Relaxed structures: CdZn3S3Se

One point defect at a time was put into CdZn3S3Se: Zn vacancy (site 5 of 6); Zn-on-Cd antisite (next to 4 S). The perfect cell has 48 atoms. Its lattice was held, and the atoms relaxed.

CdZn3S3Se (P3m1), relaxed in r2SCAN:
{"group": "P3m1", "cell": {"a": 3.925, "c": 26.032}, "sites": [["Cd", "1a", 0, 0, 0.1205], ["Cd", "1b", "1/3", "2/3", 0.4922], ["S", "1a", 0, 0, 0.0232], ["S", "1b", "1/3", "2/3", 0.1604], ["S", "1b", "1/3", "2/3", 0.3953], ["S", "1b", "1/3", "2/3", 0.9057], ["S", "1c", "2/3", "1/3", 0.2773], ["S", "1c", "2/3", "1/3", 0.7878], ["Se", "1a", 0, 0, 0.5392], ["Se", "1b", "1/3", "2/3", 0.666], ["Zn", "1a", 0, 0, 0.6327], ["Zn", "1b", "1/3", "2/3", 0.2497], ["Zn", "1b", "1/3", "2/3", 0.7601], ["Zn", "1b", "1/3", "2/3", 0.9953], ["Zn", "1c", "2/3", "1/3", 0.3671], ["Zn", "1c", "2/3", "1/3", 0.8776]]}

CdZn3S3Se (P3m1), relaxed in PBEsol:
{"group": "P3m1", "cell": {"a": 3.898, "c": 25.845}, "sites": [["Cd", "1a", 0, 0, 0.8795], ["Cd", "1b", "1/3", "2/3", 0.5082], ["S", "1a", 0, 0, 0.9766], ["S", "1b", "1/3", "2/3", 0.0941], ["S", "1b", "1/3", "2/3", 0.6048], ["S", "1b", "1/3", "2/3", 0.8398], ["S", "1c", "2/3", "1/3", 0.2121], ["S", "1c", "2/3", "1/3", 0.7229], ["Se", "1a", 0, 0, 0.4611], ["Se", "1b", "1/3", "2/3", 0.3339], ["Zn", "1a", 0, 0, 0.3675], ["Zn", "1b", "1/3", "2/3", 0.0043], ["Zn", "1b", "1/3", "2/3", 0.2397], ["Zn", "1b", "1/3", "2/3", 0.7504], ["Zn", "1c", "2/3", "1/3", 0.1221], ["Zn", "1c", "2/3", "1/3", 0.6329]]}

A neutral Zn vacancy (site 5 of 6) in CdZn3S3Se (P3m1), 48-atom cell, spin-polarized, relaxed in r2SCAN:
{"group": "P31m", "cell": {"a": 6.798, "c": 26.032}, "sites": [["Cd", "3c", 0, 0.3348, 0.4871], ["Cd", "3c", 0, 0.6676, 0.1219], ["S", "1a", 0, 0, 0.2757], ["S", "1a", 0, 0, 0.7878], ["S", "2b", "1/3", "2/3", 0.2775], ["S", "2b", "1/3", "2/3", 0.7879], ["S", "3c", 0, 0.3333, 0.906], ["S", "3c", 0, 0.3337, 0.1613], ["S", "3c", 0, 0.3423, 0.3938], ["S", "3c", 0, 0.6666, 0.0238], ["Se", "3c", 0, 0.3335, 0.6658], ["Se", "3c", 0, 0.6686, 0.5384], ["Zn", "1a", 0, 0, 0.8783], ["Zn", "2b", "1/3", "2/3", 0.3684], ["Zn", "2b", "1/3", "2/3", 0.8783], ["Zn", "3c", 0, 0.3321, 0.2521], ["Zn", "3c", 0, 0.3333, 0.9963], ["Zn", "3c", 0, 0.3334, 0.7605], ["Zn", "3c", 0, 0.6669, 0.632]]}

A neutral Zn vacancy (site 5 of 6) in CdZn3S3Se (P3m1), 48-atom cell, spin-polarized, relaxed in PBEsol:
{"group": "P31m", "cell": {"a": 6.752, "c": 25.845}, "sites": [["Cd", "3c", 0, 0.337, 0.4863], ["Cd", "3c", 0, 0.6676, 0.122], ["S", "1a", 0, 0, 0.2794], ["S", "1a", 0, 0, 0.7879], ["S", "2b", "1/3", "2/3", 0.2771], ["S", "2b", "1/3", "2/3", 0.7879], ["S", "3c", 0, 0.3333, 0.9062], ["S", "3c", 0, 0.3338, 0.1613], ["S", "3c", 0, 0.3391, 0.3931], ["S", "3c", 0, 0.6666, 0.0241], ["Se", "3c", 0, 0.3335, 0.6657], ["Se", "3c", 0, 0.6703, 0.5378], ["Zn", "1a", 0, 0, 0.8785], ["Zn", "2b", "1/3", "2/3", 0.3679], ["Zn", "2b", "1/3", "2/3", 0.8786], ["Zn", "3c", 0, 0.3262, 0.2524], ["Zn", "3c", 0, 0.3333, 0.9967], ["Zn", "3c", 0, 0.3334, 0.7606], ["Zn", "3c", 0, 0.6667, 0.6316]]}

A neutral Zn-on-Cd antisite (next to 4 S) in CdZn3S3Se (P3m1), 48-atom cell, relaxed in r2SCAN:
{"group": "P31m", "cell": {"a": 6.798, "c": 26.032}, "sites": [["Cd", "2b", "1/3", "2/3", 0.1212], ["Cd", "3c", 0, 0.6668, 0.4912], ["S", "1a", 0, 0, 0.0307], ["S", "2b", "1/3", "2/3", 0.024], ["S", "3c", 0, 0.3336, 0.7892], ["S", "3c", 0, 0.3359, 0.2749], ["S", "3c", 0, 0.6672, 0.3938], ["S", "3c", 0, 0.6684, 0.9079], ["S", "3c", 0, 0.6855, 0.157], ["Se", "1a", 0, 0, 0.5387], ["Se", "2b", "1/3", "2/3", 0.5386], ["Se", "3c", 0, 0.6667, 0.6665], ["Zn", "1a", 0, 0, 0.1224], ["Zn", "1a", 0, 0, 0.6327], ["Zn", "2b", "1/3", "2/3", 0.6327], ["Zn", "3c", 0, 0.3341, 0.8794], ["Zn", "3c", 0, 0.3342, 0.3651], ["Zn", "3c", 0, 0.6668, 0.761], ["Zn", "3c", 0, 0.6702, 0.2468], ["Zn", "3c", 0, 0.6706, 0.998]]}

A neutral Zn-on-Cd antisite (next to 4 S) in CdZn3S3Se (P3m1), 48-atom cell, relaxed in PBEsol:
{"group": "P31m", "cell": {"a": 6.752, "c": 25.845}, "sites": [["Cd", "2b", "1/3", "2/3", 0.1213], ["Cd", "3c", 0, 0.6668, 0.4908], ["S", "1a", 0, 0, 0.0306], ["S", "2b", "1/3", "2/3", 0.0243], ["S", "3c", 0, 0.3336, 0.7892], ["S", "3c", 0, 0.3358, 0.2748], ["S", "3c", 0, 0.6672, 0.3938], ["S", "3c", 0, 0.6683, 0.908], ["S", "3c", 0, 0.6851, 0.1569], ["Se", "1a", 0, 0, 0.5384], ["Se", "2b", "1/3", "2/3", 0.5383], ["Se", "3c", 0, 0.6667, 0.6665], ["Zn", "1a", 0, 0, 0.1222], ["Zn", "1a", 0, 0, 0.6325], ["Zn", "2b", "1/3", "2/3", 0.6325], ["Zn", "3c", 0, 0.3341, 0.8796], ["Zn", "3c", 0, 0.3342, 0.3652], ["Zn", "3c", 0, 0.6668, 0.7612], ["Zn", "3c", 0, 0.67, 0.2468], ["Zn", "3c", 0, 0.6705, 0.9983]]}
